Computed properties of Mg3InN (Pm-3m)

This crystal was derived from Mg3GaN (Pm-3m; itself made from Mn3GaN by substitution) by replacing Ga by In.

We optimised the atoms and lattice with plane-wave PBE in VASP, keeping the symmetry. For comparison we relaxed it with the machine-learned potential PET-OMat-S.

Computing times, on virtual CPUs of a shared server
Method | k-points | One run
PBE (VASP) | 8×8×8 | not given
SCAN (GPAW) | 8×8×8 | 5 min on 2 CPUs
HSE06 (VASP) | 5×5×5 | not given
PET-OMat-S | n/a | under 1 s on 1 CPU
One run is the wall time to compute the 5-atom cell from scratch, at fixed geometry with those k-points, plus any analysis of its bands, orbitals and charges, which differs between methods.

The density of states is a broadened average over interpolated bands, and can be 20% or more from the value at the Fermi level itself.

Property | Method and value
Formation energy (eV/atom) | PBE gives −0.342, PET-OMat-S gives −0.363
Volume per atom (Å³) | PBE gives 16.98, PET-OMat-S gives 17.05
Bulk modulus (GPa) | PET-OMat-S gives 70
Density of states at E_F (states/eV per atom) | PBE gives 0.31
Highest phonon at Γ (cm⁻¹) | PBE gives 410, PET-OMat-S gives 411

It has no band gap in PBE, and the states at the Fermi level are mainly In p and N p.

At 0 K, PBE finds no imaginary vibration at the zone centre.

The crystal is cubic, Pm-3m (No. 221), with a = 4.395 Å. Its sites are N 1b (1/2, 1/2, 1/2); Mg 3c (0, 1/2, 1/2); In 1a (0, 0, 0).